Hexagonal Ir2Si3 from first principles

Ir2Si3 was modelled from Ni2Si3 (P63/mmc) by replacing Ni by Ir.

We optimised the atoms and lattice with plane-wave r2SCAN in our DFT code, keeping the symmetry. For comparison we relaxed it with the hybrid HSE06 (our DFT code) and PBEsol (our DFT code).

Computing times, on virtual CPUs of a shared AMD EPYC server
Method | k-points | One run
r2SCAN (our DFT code) | 11×11×3 | 47 s on 1 CPU
PBEsol (our DFT code) | 11×11×3 | 23 s on 1 CPU
r2SCAN+rVV10 (our DFT code) | 11×11×3 | 36 s on 1 CPU
OFR2 (VASP) | 11×11×3 | not given
HSE06 (our DFT code) | 10×10×3 | 70 s on 6 CPUs
One run is the wall time to compute the 10-atom cell from scratch, at fixed geometry with those k-points, plus any analysis of its bands, orbitals and charges, which differs between methods.

A machine-learned potential finds that this structure, once disturbed, distorts and gains at least 24 meV per atom. HSE06 tends to make a metal's bands too wide and its moments too large, so a GGA is often nearer to measurement. The density of states is a broadened average over interpolated bands, and can be 20% or more from the value at the Fermi level itself.

The crystal is hexagonal (P63/mmc). Its primitive cell in extended XYZ format, in Å:
10
Lattice="3.7794 0 0 -1.8897 3.2731 0 0 0 12.2852" pbc="T T T"
Si 0 0 3.071
Si 0 0 9.214
Si 0 2.182 6.865
Si 1.89 1.091 5.42
Si 1.89 1.091 0.723
Si 0 2.182 11.563
Ir 0 2.182 1.706
Ir 1.89 1.091 10.58
Ir 1.89 1.091 7.848
Ir 0 2.182 4.437

Property | Method and value
Formation energy (eV/atom) | r2SCAN gives −0.572, HSE06 gives −0.648, PBEsol gives −0.581
Volume per atom (Å³) | r2SCAN gives 15.20, HSE06 gives 15.07, PBEsol gives 15.10
Bulk modulus (GPa) | PBEsol gives 210
Density of states at E_F (states/eV per atom) | r2SCAN gives 0.29, HSE06 gives 0.25, PBEsol gives 0.30
Shear modulus (GPa) | PBEsol gives 61
Highest phonon at Γ (cm⁻¹) | HSE06 gives 392, PBEsol gives 380

It has no band gap in r2SCAN, and the states at the Fermi level are mainly Si p and Ir d. It has none in HSE06 either.

At 0 K, PBEsol finds no imaginary vibration at the zone centre, though the machine-learned potential PET-OMat-S finds it unstable, with imaginary vibration in a supercell of 40 atoms (down to 63i cm⁻¹).